Trigonal RuZrWN2 from first principles

RuZrWN2 was built from HfZrNbN2 (R3m; itself made from Hf3N2 by substitution) by replacing Hf by Ru, then replacing Nb by W.

Structure relaxed by r2SCAN in the program VASP. Also run on that structure: the hybrid HSE06 (VASP). Relaxed separately: PBEsol (VASP) and the machine-learned potential PET-OMat-S.

Computing times, on virtual CPUs of a shared AMD EPYC server
Method | k-points | One run
r2SCAN (VASP) | 13×13×13 | not given
r2SCAN (GPAW) | 13×13×13 | 56 min on 8 CPUs
PBEsol (VASP) | 13×13×13 | not given
revTPSS (VASP) | 13×13×13 | not given
HSE06 (VASP) | 10×10×10 | not given
RPA@PBEsol (VASP) | n/a | not given
PET-OMat-S | n/a | under 1 s on 1 CPU
PBEsol+DMFT (w2dynamics) | 14×14×14 | not given
One run is the wall time to compute the 5-atom cell from scratch, at fixed geometry with those k-points, plus any analysis of its bands, orbitals and charges, which differs between methods. HSE06 (VASP) takes its exact exchange from every second k-point along each axis. The RPA's time for a cell covers about twenty starts of its program, on the primitive cell and several k-meshes, which count as one run. DMFT's k-points and times are for primitive cells, which can have fewer atoms, and one run covers its bands and all the iterations of its loop.

HSE06 tends to make a metal's bands too wide and its moments too large, so a GGA is often nearer to measurement. The density of states is a broadened average over interpolated bands, and can be 20% or more from the value at the Fermi level itself.

Property | Method and value
Formation energy (eV/atom) | r2SCAN gives −0.554, PBEsol gives −0.618, PET-OMat-S gives −0.509
Volume per atom (Å³) | r2SCAN gives 12.09, PBEsol gives 11.83, PET-OMat-S gives 12.18
Density of states at E_F (states/eV per atom) | r2SCAN gives 0.43, HSE06 gives 0.28, PBEsol gives 0.46

It has no band gap in r2SCAN, and the states at the Fermi level are mainly W d and Ru d. It has none in HSE06 either. Dynamical mean-field theory (PBEsol+DMFT in w2dynamics; U = 4.8 eV and J = 0.62 eV on Ru d; a static U of 6 eV on N p) describes the paramagnet at 600 K. Such results depend on U and J, and some true Mott insulators stay metals. The paramagnet is a Fermi liquid. It has a mass enhancement of 1.1 and no large unscreened d moment.

At 0 K, PET-OMat-S finds almost no stiffness against one strain. The RPA's numerical error is about 5 meV per atom in a crystal with a clear gap and 15 in one without, or at times three times that, so it doesn't resolve smaller differences. In RPA@PBEsol (VASP), at the r2SCAN geometry and so with some strain energy, this crystal's formation energy from the elements is −0.438 eV/atom.

The crystal is trigonal (R3m). Its primitive cell in POSCAR format:
RuZrWN2
1.0
0 -1.5543 2.6922
0 -1.5543 -2.6922
7.2205 1.5543 -0.8974
N Zr W Ru
2 1 1 1
Direct
0.2009 0.6004 0.8013
0.7873 0.3936 0.1809
0.9949 0.9975 0.9924
0.5641 0.782 0.3461
0.4529 0.2264 0.6793